Computed properties of Cr3Fe4 (C2/m)

The starting structure is that of Fe (Im-3m), with 3/7 of the Fe replaced by Cr in one ordered arrangement.

Method
PBEsol: plane-wave DFT (Quantum ESPRESSO), gave the structure
SevenNet-0: machine-learned potential, relaxed for itself

Computing times, on virtual CPUs of a shared server
Method | k-points | One run
PBEsol (Quantum ESPRESSO) | 11×11×8 | 6.1 min on 16 CPUs
SevenNet-0 | n/a | under 1 s on 1 CPU
One run is the wall time to compute the 7-atom cell from scratch, at fixed geometry with those k-points, plus any analysis of its bands, orbitals and charges, which differs between methods.

The density of states is a broadened average over interpolated bands, and can be 20% or more from the value at the Fermi level itself. The spins were started parallel, and another order may lie lower.

Structure
The crystal is monoclinic (C2/m). Its primitive cell in POSCAR format:
Cr3Fe4
1.0
4.1823 -1.994 -0.0566
4.1823 1.994 -0.0566
-0.5268 0 4.6096
Cr Fe
3 4
Direct
0.5 0.5 0
0.2197 0.2197 0.8582
0.7803 0.7803 0.1418
0.6428 0.6428 0.5702
0.3572 0.3572 0.4298
0.0683 0.0683 0.2857
0.9317 0.9317 0.7143

Stability
At 0 K, SevenNet-0 finds no imaginary vibration in a supercell of 56 atoms. In PBEsol it is unstable against its elements.

Properties
Property | PBEsol | SevenNet-0
Formation energy (eV/atom) | 0.073 | −0.034
Spin moment per atom (μB) | 1.12 | n/a
Volume per atom (Å³) | 10.97 | 11.30
Bulk modulus (GPa) | n/a | 130
Density of states at E_F (states/eV per atom) | 0.90 | n/a

It has no band gap in PBEsol, and the states at the Fermi level are mainly Fe d and Cr d. The force field MEAM disagrees on the bulk modulus, giving 183 GPa.